Relaxed structures: CdHgSSe

A uniaxial stress strained CdHgSSe along [0001]. Positive strain is tensile. Indices refer to the conventional cell of the ordered crystal (R3m). The atoms and the rest of the lattice relaxed, so that the only stress is the imposed one.

CdHgSSe (R3m), +0.8% uniaxial strain along [0001], relaxed in PBEsol (Quantum ESPRESSO):
{"group": "R3m", "cell": {"a": 4.225, "c": 20.876}, "sites": [["Cd", "3a", 0, 0, 0.0036], ["Hg", "3a", 0, 0, 0.4971], ["S", "3a", 0, 0, 0.1248], ["Se", "3a", 0, 0, 0.6245]]}

CdHgSSe (R3m), +1.6% uniaxial strain along [0001], relaxed in PBEsol (Quantum ESPRESSO):
{"group": "R3m", "cell": {"a": 4.214, "c": 21.042}, "sites": [["Cd", "3a", 0, 0, 0.0039], ["Hg", "3a", 0, 0, 0.4975], ["S", "3a", 0, 0, 0.1244], ["Se", "3a", 0, 0, 0.6242]]}

CdHgSSe (R3m), +2.4% uniaxial strain along [0001], relaxed in PBEsol (Quantum ESPRESSO):
{"group": "R3m", "cell": {"a": 4.204, "c": 21.208}, "sites": [["Cd", "3a", 0, 0, 0.0042], ["Hg", "3a", 0, 0, 0.4979], ["S", "3a", 0, 0, 0.1241], ["Se", "3a", 0, 0, 0.6238]]}

CdHgSSe (R3m), +2.4% uniaxial strain along [0001], other dimensions held, relaxed in PBEsol (Quantum ESPRESSO):
{"group": "R3m", "cell": {"a": 4.235, "c": 21.208}, "sites": [["Cd", "3a", 0, 0, 0.0039], ["Hg", "3a", 0, 0, 0.4976], ["S", "3a", 0, 0, 0.1243], ["Se", "3a", 0, 0, 0.6241]]}
